Relaxed structures from a DFT study of interstitial N in PbTiO3 (P4mm)

They can include metastable forms and reference structures, such as a clean host or a free molecule. Learned potentials proposed many of the starting structures, and made any amorphous part.

A periodic cell (NO36Pb12Ti12, charge +1, net moment 2 μB), relaxed in HSE06:
61
Lattice="7.6846 -3.8423 4.4826 3.8423 7.6846 -4.4826 -3.8423 7.6846 4.4826" pbc="T T T"
O 3.82 5.761 -2.8
Ti 5.754 5.801 -2.391
O 5.767 5.872 -0.669
O 1.903 5.839 -0.608
O 1.952 9.587 -0.613
O 1.927 1.936 -0.438
Pb 11.444 3.756 0.068
Pb 3.945 3.959 0.059
Pb 7.674 3.85 0.153
Pb 3.769 7.636 0.16
Pb 7.74 7.6 0.161
Pb -0.014 7.714 0.184
Pb -0.014 11.486 0.188
Pb 3.755 11.577 0.176
O 1.922 -0.04 1.437
O 1.912 3.885 1.449
O 0.013 1.918 1.619
Ti 1.917 1.936 1.566
O 3.835 1.925 1.582
O 5.759 -0.013 1.686
O 7.674 1.915 1.693
O 9.607 3.841 1.678
O 5.757 3.863 1.665
O -0.029 5.76 1.682
O 3.85 5.753 1.687
O 7.692 5.753 1.723
O 1.894 7.679 1.735
O 3.86 9.596 1.706
O 1.904 11.526 1.734
O 5.769 7.682 1.761
O -0.017 9.606 1.784
Ti 5.738 1.938 2.109
Ti 1.918 5.732 2.112
Ti 9.622 5.752 2.15
Ti 9.586 1.937 2.155
Ti 5.774 5.789 2.189
Ti 1.953 9.603 2.188
Ti 5.76 9.587 2.229
Ti -1.907 9.617 2.262
N 1.94 1.307 3.69
O 1.959 2.54 3.667
O 5.721 1.948 3.832
O 1.929 5.662 3.831
O 5.722 -1.917 3.905
O -1.933 5.68 3.901
O 5.768 5.75 3.913
O 1.984 9.599 3.905
O 5.75 9.571 3.953
Pb 7.588 0.122 4.536
Pb 0.109 7.586 4.55
Pb 3.942 3.933 4.697
Pb 3.853 7.673 4.67
O 5.781 -0.004 6.191
O 3.83 1.92 6.202
O 1.929 3.833 6.25
O 0.011 5.766 6.163
O 5.772 3.87 6.292
O 3.873 5.769 6.271
O 5.758 7.66 6.26
Ti 5.734 1.902 6.668
Ti 1.921 5.732 6.67

A periodic cell (NO36Pb12Ti12, charge +2, atomic moments summing to 0.8 μB), relaxed in r2SCAN:
61
Lattice="7.6846 -3.8423 4.4826 3.8423 7.6846 -4.4826 -3.8423 7.6846 4.4826" pbc="T T T"
O 3.865 5.787 -2.768
Ti 5.782 5.677 -2.385
N 5.783 8.279 -1.06
O 5.815 5.65 -0.624
O 1.877 5.82 -0.567
O 1.905 1.898 -0.477
O 2 9.581 -0.537
Pb 11.346 3.83 0.026
Pb 4.012 4.002 -0.014
Pb 7.691 3.867 0.131
Pb 3.705 7.617 0.147
Pb -0.052 7.727 0.117
Pb -0.021 11.516 0.131
Pb 3.846 11.507 0.081
Pb 7.797 7.591 0.2
O -0.013 1.956 1.535
O 3.845 1.972 1.504
Ti 1.898 2.183 1.472
O 1.88 3.964 1.57
O 5.757 0.007 1.674
O 7.678 1.93 1.713
O 5.759 3.883 1.676
O 9.633 3.857 1.705
O -0.036 5.811 1.722
O 3.835 5.766 1.735
O 3.866 9.579 1.688
O 1.943 11.505 1.675
O 7.712 5.753 1.777
O 1.868 7.705 1.779
O 5.789 7.685 1.764
O -0.017 9.626 1.75
O 1.934 0.145 2.106
Ti 5.72 1.963 2.07
Ti 9.589 1.946 2.156
Ti 1.903 5.827 2.165
Ti 5.771 5.796 2.207
Ti 9.646 5.779 2.185
Ti 1.95 9.608 2.164
Ti 5.769 9.585 2.208
O 1.931 1.943 3.457
O 5.711 1.96 3.845
O 5.75 -1.945 3.868
O 1.895 5.771 3.926
O 1.96 9.638 3.924
O -1.923 5.845 4.017
O 5.766 5.752 3.971
O 5.79 9.628 3.973
Pb 7.485 0.218 4.474
Pb 0.183 7.658 4.488
Pb 3.881 3.846 4.614
Pb 3.88 7.692 4.629
O -0.016 5.798 6.125
O 3.838 1.934 6.214
O 1.904 3.82 6.165
O 5.738 3.88 6.225
O 3.856 5.769 6.205
O 5.768 7.684 6.234
O 5.803 0.043 6.29
Ti 1.918 5.75 6.584
Ti 5.746 1.963 6.739
Ti 5.763 5.779 6.674
